Orthorhombic TiIr from first principles

This crystal was built from TiPt (P21/m) by replacing Pt by Ir.

How was it computed?
We optimised the atoms and lattice with plane-wave PBEsol in our DFT code, keeping the symmetry. For comparison we relaxed it with the hybrid HSE06 (our DFT code), the machine-learned potential MACE-MPA-0 and r2SCAN (VASP).

Computing times, on virtual CPUs of a shared AMD EPYC server
Method | k-points | One run
PBEsol (our DFT code) | 13×8×7 | 28 s on 1 CPU
v2-sregTM (VASP) | 13×8×7 | not given
r2SCAN (VASP) | 13×8×7 | not given
HSE06 (our DFT code) | 11×7×6 | 58 s on 2 CPUs
MACE-MPA-0 | n/a | under 1 s on 1 CPU
PBEsol+DMFT (w2dynamics) | 12×8×8 | not given
One run is the wall time to compute the 4-atom cell from scratch, at fixed geometry with those k-points, plus any analysis of its bands, orbitals and charges, which differs between methods. DMFT's k-points and times are for primitive cells, which can have fewer atoms, and one run covers its bands and all the iterations of its loop.

A machine-learned potential finds that this structure, once disturbed, distorts and gains at least 38 meV per atom. The Fermi velocity is from interpolated bands, which at times puts it 10 to 20% too low. HSE06 tends to make a metal's bands too wide and its moments too large, so a GGA is often nearer to measurement. The density of states is a broadened average over interpolated bands, and can be 20% or more from the value at the Fermi level itself.

What does the calculation predict?
Property | PBEsol | HSE06 | MACE-MPA-0 | r2SCAN
Formation energy (eV/atom) | −0.825 | −0.998 | −0.831 | −0.936
Volume per atom (Å³) | 14.68 | 14.94 | 15.12 | 15.07
Density of states at E_F (states/eV per atom) | 0.85 | 0.42 | n/a | 0.68
Highest phonon at Γ (cm⁻¹) | 267 | 274 | 231 | 268
Mean Fermi velocity (10⁵ m/s) | 4.1 | 4.9 | n/a | 4.2

It has no band gap in PBEsol, and the states at the Fermi level are mainly Ti d and Ir d. It has none in HSE06 either. Dynamical mean-field theory (PBEsol+DMFT in w2dynamics; U = 3.7 eV and J = 0.57 eV on Ti d) describes the paramagnet at 600 K. Such results depend on U and J. The paramagnet is a Fermi liquid. It has a mass enhancement of 1.1 and no large unscreened d moment.

What is known of its stability?
At 0 K, PBEsol finds it unstable against strain, though PBEsol in the program VASP finds no imaginary vibration at the zone centre.

Where are the atoms?
The crystal is orthorhombic (Pmma). Its primitive cell in fractional coordinates:
a, b, c = 2.881, 4.41, 4.623 Å; α, β, γ = 90°, 90.01°, 90°
Ti 0.0001 0.25 0.2768
Ti 0.9999 0.75 0.7232
Ir 0.5 0.25 0.7912
Ir 0.5 0.75 0.2088